Relaxed structures: SnGeO2

Biaxial strain was applied to SnGeO2 in the (001) plane. Positive strain is tensile. The atoms and the rest of the lattice relaxed, so that the only stress is the imposed one.

SnGeO2 (P4/nmm), -0.8% biaxial strain in the (001) plane, relaxed in rev-vdW-DF2 (VASP):
{"group": "P4/nmm", "origin": 2, "cell": {"a": 3.699, "c": 9.268}, "sites": [["Ge", "2c", 0.25, 0.25, 0.6078], ["O", "2a", 0.25, 0.75, 0], ["O", "2b", 0.25, 0.75, 0.5], ["Sn", "2c", 0.25, 0.25, 0.1306]]}

SnGeO2 (P4/nmm), -0.8% biaxial strain in the (001) plane, relaxed in LDA (GPAW):
{"group": "P4/nmm", "origin": 2, "cell": {"a": 3.617, "c": 8.862}, "sites": [["Ge", "2c", 0.25, 0.25, 0.6111], ["O", "2a", 0.25, 0.75, 0], ["O", "2b", 0.25, 0.75, 0.5], ["Sn", "2c", 0.25, 0.25, 0.1345]]}

SnGeO2 (P4/nmm), -0.8% biaxial strain in the (001) plane, relaxed in r2SCAN+rVV10 (VASP):
{"group": "P4/nmm", "origin": 2, "cell": {"a": 3.653, "c": 9.113}, "sites": [["Ge", "2c", 0.25, 0.25, 0.6086], ["O", "2a", 0.25, 0.75, 0], ["O", "2b", 0.25, 0.75, 0.5], ["Sn", "2c", 0.25, 0.25, 0.1318]]}

SnGeO2 (P4/nmm), +0.8% biaxial strain in the (001) plane, relaxed in rev-vdW-DF2 (VASP):
{"group": "P4/nmm", "origin": 2, "cell": {"a": 3.759, "c": 9.181}, "sites": [["Ge", "2c", 0.25, 0.25, 0.6066], ["O", "2a", 0.25, 0.75, 0], ["O", "2b", 0.25, 0.75, 0.5], ["Sn", "2c", 0.25, 0.25, 0.1299]]}

SnGeO2 (P4/nmm), +0.8% biaxial strain in the (001) plane, relaxed in LDA (GPAW):
{"group": "P4/nmm", "origin": 2, "cell": {"a": 3.675, "c": 8.78}, "sites": [["Ge", "2c", 0.25, 0.25, 0.6097], ["O", "2a", 0.25, 0.75, 0], ["O", "2b", 0.25, 0.75, 0.5], ["Sn", "2c", 0.25, 0.25, 0.1337]]}

SnGeO2 (P4/nmm), +0.8% biaxial strain in the (001) plane, relaxed in r2SCAN+rVV10 (VASP):
{"group": "P4/nmm", "origin": 2, "cell": {"a": 3.712, "c": 9.035}, "sites": [["Ge", "2c", 0.25, 0.25, 0.6073], ["O", "2a", 0.25, 0.75, 0], ["O", "2b", 0.25, 0.75, 0.5], ["Sn", "2c", 0.25, 0.25, 0.1311]]}

SnGeO2 (P4/nmm), +1.6% biaxial strain in the (001) plane, relaxed in rev-vdW-DF2 (VASP):
{"group": "P4/nmm", "origin": 2, "cell": {"a": 3.789, "c": 9.138}, "sites": [["Ge", "2c", 0.25, 0.25, 0.6059], ["O", "2a", 0.25, 0.75, 0], ["O", "2b", 0.25, 0.75, 0.5], ["Sn", "2c", 0.25, 0.25, 0.1295]]}

SnGeO2 (P4/nmm), +1.6% biaxial strain in the (001) plane, relaxed in LDA (GPAW):
{"group": "P4/nmm", "origin": 2, "cell": {"a": 3.704, "c": 8.74}, "sites": [["Ge", "2c", 0.25, 0.25, 0.609], ["O", "2a", 0.25, 0.75, 0], ["O", "2b", 0.25, 0.75, 0.5], ["Sn", "2c", 0.25, 0.25, 0.1333]]}

SnGeO2 (P4/nmm), +1.6% biaxial strain in the (001) plane, relaxed in r2SCAN+rVV10 (VASP):
{"group": "P4/nmm", "origin": 2, "cell": {"a": 3.741, "c": 8.994}, "sites": [["Ge", "2c", 0.25, 0.25, 0.6068], ["O", "2a", 0.25, 0.75, 0], ["O", "2b", 0.25, 0.75, 0.5], ["Sn", "2c", 0.25, 0.25, 0.1306]]}

SnGeO2 (P4/nmm), +1.6% biaxial strain in the (001) plane, other dimensions held, relaxed in rev-vdW-DF2 (VASP):
{"group": "P4/nmm", "origin": 2, "cell": {"a": 3.789, "c": 9.225}, "sites": [["Ge", "2c", 0.25, 0.25, 0.6051], ["O", "2a", 0.25, 0.75, 0], ["O", "2b", 0.25, 0.75, 0.5], ["Sn", "2c", 0.25, 0.25, 0.1285]]}

SnGeO2 (P4/nmm), +1.6% biaxial strain in the (001) plane, other dimensions held, relaxed in LDA (GPAW):
{"group": "P4/nmm", "origin": 2, "cell": {"a": 3.704, "c": 8.821}, "sites": [["Ge", "2c", 0.25, 0.25, 0.6082], ["O", "2a", 0.25, 0.75, 0], ["O", "2b", 0.25, 0.75, 0.5], ["Sn", "2c", 0.25, 0.25, 0.1323]]}

SnGeO2 (P4/nmm), +1.6% biaxial strain in the (001) plane, other dimensions held, relaxed in r2SCAN+rVV10 (VASP):
{"group": "P4/nmm", "origin": 2, "cell": {"a": 3.741, "c": 9.073}, "sites": [["Ge", "2c", 0.25, 0.25, 0.6058], ["O", "2a", 0.25, 0.75, 0], ["O", "2b", 0.25, 0.75, 0.5], ["Sn", "2c", 0.25, 0.25, 0.1297]]}
